Relaxed structures: La2CuO4

Biaxial strain was applied to La2CuO4 in the (001) plane. Positive strain is tensile. The atoms and the rest of the lattice relaxed, so that the only stress is the imposed one.

La2CuO4 (Cmce), -3% biaxial strain in the (001) plane, relaxed in r2SCAN (VASP):
{"group": "Cmce", "cell": {"a": 5.152, "b": 12.729, "c": 5.679}, "sites": [["Cu", "4a", 0, 0, 0], ["La", "8f", 0, 0.1385, 0.4833], ["O", "8e", 0.25, 0.012, 0.75], ["O", "8f", 0, 0.1852, 0.0661]]}

La2CuO4 (Cmce), -3% biaxial strain in the (001) plane, relaxed in PBEsol (VASP):
{"group": "Cmce", "cell": {"a": 5.103, "b": 12.606, "c": 5.682}, "sites": [["Cu", "4a", 0, 0, 0], ["La", "8f", 0, 0.1382, 0.5183], ["O", "8e", 0.25, 0.0128, 0.25], ["O", "8f", 0, 0.1851, 0.9309]]}

La2CuO4 (Cmce), -1.5% biaxial strain in the (001) plane, relaxed in r2SCAN (VASP):
{"group": "Cmce", "cell": {"a": 5.232, "b": 12.926, "c": 5.574}, "sites": [["Cu", "4a", 0, 0, 0], ["La", "8f", 0, 0.1387, 0.5143], ["O", "8e", 0.25, 0.0108, 0.25], ["O", "8f", 0, 0.1856, 0.9397]]}

La2CuO4 (Cmce), -1.5% biaxial strain in the (001) plane, relaxed in PBEsol (VASP):
{"group": "Cmce", "cell": {"a": 5.182, "b": 12.801, "c": 5.573}, "sites": [["Cu", "4a", 0, 0, 0], ["La", "8f", 0, 0.1385, 0.484], ["O", "8e", 0.25, 0.0115, 0.75], ["O", "8f", 0, 0.1855, 0.0638]]}

La2CuO4 (Cmce), +1.5% biaxial strain in the (001) plane, relaxed in r2SCAN (VASP):
{"group": "Cmce", "cell": {"a": 5.391, "b": 13.319, "c": 5.373}, "sites": [["Cu", "4a", 0, 0, 0], ["La", "8f", 0, 0.1391, 0.5096], ["O", "8e", 0.25, 0.0093, 0.25], ["O", "8f", 0, 0.1861, 0.9528]]}

La2CuO4 (Cmce), +1.5% biaxial strain in the (001) plane, relaxed in PBEsol (VASP):
{"group": "Cmce", "cell": {"a": 5.34, "b": 13.191, "c": 5.363}, "sites": [["Cu", "4a", 0, 0, 0], ["La", "8f", 0, 0.1389, 0.5109], ["O", "8e", 0.25, 0.0099, 0.25], ["O", "8f", 0, 0.1861, 0.9491]]}

La2CuO4 (Cmce), +3% biaxial strain in the (001) plane, relaxed in r2SCAN (VASP):
{"group": "Cmce", "cell": {"a": 5.471, "b": 13.516, "c": 5.282}, "sites": [["Cu", "4a", 0, 0, 0], ["La", "8f", 0, 0.1394, 0.4931], ["O", "8e", 0.25, 0.0096, 0.75], ["O", "8f", 0, 0.1864, 0.0409]]}

La2CuO4 (Cmce), +3% biaxial strain in the (001) plane, relaxed in PBEsol (VASP):
{"group": "Cmce", "cell": {"a": 5.419, "b": 13.386, "c": 5.266}, "sites": [["Cu", "4a", 0, 0, 0], ["La", "8f", 0, 0.1392, 0.5081], ["O", "8e", 0.25, 0.01, 0.25], ["O", "8f", 0, 0.1864, 0.9558]]}

La2CuO4 (Cmce), +3% biaxial strain in the (001) plane, other dimensions held, relaxed in r2SCAN (VASP):
{"group": "Cmce", "cell": {"a": 5.471, "b": 13.516, "c": 5.47}, "sites": [["Cu", "4a", 0, 0, 0], ["La", "8f", 0, 0.1395, 0.4865], ["O", "8e", 0.25, 0.0113, 0.75], ["O", "8f", 0, 0.1879, 0.0622]]}

La2CuO4 (Cmce), +3% biaxial strain in the (001) plane, other dimensions held, relaxed in PBEsol (VASP):
{"group": "Cmce", "cell": {"a": 5.419, "b": 13.386, "c": 5.466}, "sites": [["Cu", "4a", 0, 0, 0], ["La", "8f", 0, 0.1392, 0.4851], ["O", "8e", 0.25, 0.0115, 0.75], ["O", "8f", 0, 0.188, 0.0649]]}
